Crystal record: W2TiRuIr4 (Pmm2)

This crystal was derived from WMoIr2 (Pmm2; itself made from WIr by substitution) by replacing Mo by Ru, then making a 1 + 1 superlattice of Ru and Ti (010) planes (on the ordered crystal's own axes).

PBEsol: plane-wave DFT (VASP), gave the structure
PET-MAD-S 1.6: machine-learned potential, relaxed for itself

Computing times, on virtual CPUs of a shared server
Method | k-points | One run
PBEsol (VASP) | 13×7×4 | not given
rSCAN (Quantum ESPRESSO) | 13×7×4 | 4.4 min on 12 CPUs
PET-MAD-S 1.6 | n/a | under 1 s on 1 CPU
One run is the wall time to compute the 8-atom cell from scratch, at fixed geometry with those k-points, plus any analysis of its bands, orbitals and charges, which differs between methods.

The density of states is a broadened average over interpolated bands, and can be 20% or more from the value at the Fermi level itself.

The crystal is orthorhombic (Pmm2). Its primitive cell in JSON:
{"lattice_angstrom": [[0.0, -2.7503, 0.0], [-4.7635, 0.0, 0.0], [0.0, 0.0, -8.8153]], "species": ["Ti", "Ru", "W", "W", "Ir", "Ir", "Ir", "Ir"], "fractional": [[0.0, 0.8061, 0.0], [0.0, 0.8338, 0.5], [0.0, 0.171, 0.746], [0.0, 0.171, 0.254], [0.5, 0.3162, 0.0], [0.5, 0.3424, 0.5], [0.5, 0.6797, 0.7471], [0.5, 0.6797, 0.2529]]}

Formation energy (eV/atom): PBEsol gives −0.406, PET-MAD-S 1.6 gives −0.418
Volume per atom (Å³): PBEsol gives 14.44, PET-MAD-S 1.6 gives 14.70
Bulk modulus (GPa): PET-MAD-S 1.6 gives 258
Density of states within 0.4 eV of E_F (states/eV per atom): PBEsol gives 0.69

It has no band gap in PBEsol.

At 0 K, PET-MAD-S 1.6 finds no imaginary vibration in a supercell of 64 atoms.